Relaxed structures: PbO2

Films of PbO2 were cut with (001), (010) or (100) faces. Each has the bulk's composition, and bare surfaces. The in-plane lattice was held at the bulk's, and all atoms relaxed.

PbO2 (Pnnm), relaxed in LDA (CP2K):
{"group": "Pnnm", "cell": {"a": 4.848, "b": 4.909, "c": 3.34}, "sites": [["O", "4g", 0.2092, 0.8248, 0.5], ["Pb", "2a", 0, 0, 0]]}

The (001) surface of PbO2 (Pnnm), 8.5 Å film, relaxed in PBEsol (our DFT code):
15
Lattice="4.9701 0 0 0 5.0174 0 0 0 19.8224" pbc="T T F"
O 1.419 1.454 6.369
O 3.551 3.564 6.369
Pb 0 0 6.623
Pb 2.485 2.509 8.124
O 3.954 0.966 8.238
O 1.016 4.051 8.238
Pb 0 0 9.911
O 1.497 1.575 9.911
O 3.473 3.442 9.911
O 3.954 0.966 11.584
O 1.016 4.051 11.584
Pb 2.485 2.509 11.698
Pb 0 0 13.199
O 1.419 1.454 13.454
O 3.551 3.564 13.454

The (001) surface of PbO2 (Pnnm), 8.5 Å film, relaxed in r2SCAN (our DFT code):
15
Lattice="4.9857 0 0 0 4.9855 0 0 0 19.8224" pbc="T T F"
O 1.43 1.432 6.387
O 3.556 3.554 6.387
Pb 0 0 6.618
Pb 2.493 2.493 8.137
O 3.992 0.991 8.236
O 0.993 3.995 8.236
Pb 0 0 9.911
O 1.527 1.53 9.911
O 3.458 3.455 9.911
O 3.992 0.991 11.586
O 0.993 3.995 11.586
Pb 2.493 2.493 11.686
Pb 0 0 13.204
O 1.43 1.432 13.435
O 3.556 3.554 13.435

The (001) surface of PbO2 (Pnnm), 8.5 Å film, relaxed in LDA (CP2K):
15
Lattice="4.8409 0 0 0 4.9144 0 0 0 19.8224" pbc="T T F"
O 1.415 1.444 6.404
O 3.426 3.47 6.404
Pb 0 0 6.71
Pb 2.42 2.457 8.144
O 3.866 0.951 8.272
O 0.974 3.964 8.272
Pb 0 0 9.911
O 1.473 1.535 9.911
O 3.368 3.379 9.911
O 3.866 0.951 11.551
O 0.974 3.964 11.551
Pb 2.42 2.457 11.679
Pb 0 0 13.112
O 1.415 1.444 13.418
O 3.426 3.47 13.418

The (010) surface of PbO2 (Pnnm), 12.5 Å film, relaxed in PBEsol (our DFT code):
15
Lattice="3.4079 0 0 0 4.9701 0 0 0 24.8582" pbc="T T F"
O 0 3.198 6.337
Pb 1.704 2.522 7.415
O 0 1.31 8.216
O 1.704 3.901 9.055
Pb 0 4.969 9.93
O 1.704 1.052 10.794
O 0 3.528 11.552
Pb 1.704 2.485 12.429
O 0 1.443 13.306
O 1.704 3.919 14.064
Pb 0 0.001 14.928
O 1.704 1.069 15.803
O 0 3.66 16.642
Pb 1.704 2.448 17.443
O 0 1.773 18.521

The (010) surface of PbO2 (Pnnm), 12.5 Å film, relaxed in r2SCAN (our DFT code):
15
Lattice="3.4043 0 0 0 4.9857 0 0 0 24.8582" pbc="T T F"
O 0 3.205 6.362
Pb 1.702 2.535 7.433
O 0 1.353 8.273
O 1.702 3.943 9.04
Pb 0 4.984 9.943
O 1.702 1.018 10.842
O 0 3.502 11.517
Pb 1.702 2.493 12.429
O 0 1.484 13.341
O 1.702 3.968 14.016
Pb 0 0.001 14.915
O 1.702 1.042 15.818
O 0 3.633 16.585
Pb 1.702 2.451 17.425
O 0 1.78 18.496

The (010) surface of PbO2 (Pnnm), 12.5 Å film, relaxed in LDA (CP2K):
15
Lattice="3.3387 0 0 0 4.8409 0 0 0 24.8582" pbc="T T F"
O 0 3.138 6.466
Pb 1.669 2.47 7.522
O 0 1.245 8.283
O 1.669 3.761 9.162
Pb 0 4.838 9.982
O 1.669 1.031 10.815
O 0 3.452 11.591
Pb 1.669 2.42 12.429
O 0 1.389 13.267
O 1.669 3.81 14.043
Pb 0 0.003 14.877
O 1.669 1.08 15.696
O 0 3.596 16.575
Pb 1.669 2.371 17.336
O 0 1.703 18.393

The (100) surface of PbO2 (Pnnm), 12.5 Å film, relaxed in PBEsol (our DFT code):
15
Lattice="5.0174 0 0 0 3.4079 0 0 0 24.963" pbc="T T F"
O 3.22 0 6.422
Pb 2.546 1.704 7.501
O 1.334 0 8.301
O 3.952 1.704 9.119
Pb 0 0 9.999
O 1.054 1.704 10.863
O 3.55 0 11.601
Pb 2.509 1.704 12.482
O 1.467 0 13.362
O 3.963 1.704 14.1
Pb 0 0 14.964
O 1.066 1.704 15.844
O 3.684 0 16.662
Pb 2.471 1.704 17.462
O 1.798 0 18.541

The (100) surface of PbO2 (Pnnm), 12.5 Å film, relaxed in r2SCAN (our DFT code):
15
Lattice="4.9855 0 0 0 3.4043 0 0 0 24.963" pbc="T T F"
O 3.206 0 6.414
Pb 2.535 1.702 7.485
O 1.354 0 8.326
O 3.944 1.702 9.092
Pb 4.984 0 9.995
O 1.017 1.702 10.895
O 3.501 0 11.569
Pb 2.493 1.702 12.482
O 1.484 0 13.394
O 3.968 1.702 14.068
Pb 0.001 0 14.968
O 1.041 1.702 15.871
O 3.632 0 16.637
Pb 2.451 1.702 17.478
O 1.78 0 18.549

The (100) surface of PbO2 (Pnnm), 12.5 Å film, relaxed in LDA (CP2K):
15
Lattice="4.9144 0 0 0 3.3387 0 0 0 24.963" pbc="T T F"
O 3.172 0 6.559
Pb 2.51 1.669 7.619
O 1.289 0 8.384
O 3.846 1.669 9.226
Pb 0.001 0 10.056
O 1.036 1.669 10.891
O 3.489 0 11.638
Pb 2.457 1.669 12.482
O 1.425 0 13.325
O 3.878 1.669 14.072
Pb 4.914 0 14.907
O 1.069 1.669 15.737
O 3.626 0 16.579
Pb 2.405 1.669 17.344
O 1.743 0 18.404
